Relaxed structures: IrCo2Ni8

A uniaxial stress strained IrCo2Ni8 along [010]. Positive strain is tensile. Indices refer to the conventional cell of the ordered crystal (C2/m). The atoms and the rest of the lattice relaxed, so that the only stress is the imposed one.

IrCo2Ni8 (C2/m), -1% uniaxial strain along [010], spin-polarized, relaxed in PBEsol (VASP):
{"group": "C2/m", "cell": {"a": 12.724, "b": 3.458, "c": 5.562, "beta": 105.04}, "sites": [["Co", "4i", 0.2262, 0.5, 0.6308], ["Ir", "2a", 0, 0, 0], ["Ni", "4i", 0.0486, 0.5, 0.7225], ["Ni", "4i", 0.0933, 0, 0.4558], ["Ni", "4i", 0.1394, 0.5, 0.1888], ["Ni", "4i", 0.1843, 0, 0.9111]]}

IrCo2Ni8 (C2/m), -2% uniaxial strain along [010], spin-polarized, relaxed in PBEsol (VASP):
{"group": "C2/m", "cell": {"a": 12.771, "b": 3.423, "c": 5.586, "beta": 105.07}, "sites": [["Co", "4i", 0.2261, 0.5, 0.6307], ["Ir", "2a", 0, 0, 0], ["Ni", "4i", 0.0486, 0.5, 0.722], ["Ni", "4i", 0.0932, 0, 0.4552], ["Ni", "4i", 0.1398, 0.5, 0.1889], ["Ni", "4i", 0.1841, 0, 0.911]]}

IrCo2Ni8 (C2/m), -3% uniaxial strain along [010], spin-polarized, relaxed in PBEsol (VASP):
{"group": "C2/m", "cell": {"a": 12.821, "b": 3.388, "c": 5.612, "beta": 105.09}, "sites": [["Co", "4i", 0.226, 0.5, 0.6306], ["Ir", "2a", 0, 0, 0], ["Ni", "4i", 0.0487, 0.5, 0.7215], ["Ni", "4i", 0.093, 0, 0.4545], ["Ni", "4i", 0.1401, 0.5, 0.1889], ["Ni", "4i", 0.1839, 0, 0.9109]]}

IrCo2Ni8 (C2/m), -3% uniaxial strain along [010], other dimensions held, spin-polarized, relaxed in PBEsol (VASP):
{"group": "C2/m", "cell": {"a": 12.679, "b": 3.388, "c": 5.539, "beta": 105.01}, "sites": [["Co", "4i", 0.2263, 0.5, 0.6311], ["Ir", "2a", 0, 0, 0], ["Ni", "4i", 0.0487, 0.5, 0.7215], ["Ni", "4i", 0.0931, 0, 0.4557], ["Ni", "4i", 0.1399, 0.5, 0.1892], ["Ni", "4i", 0.1842, 0, 0.911]]}
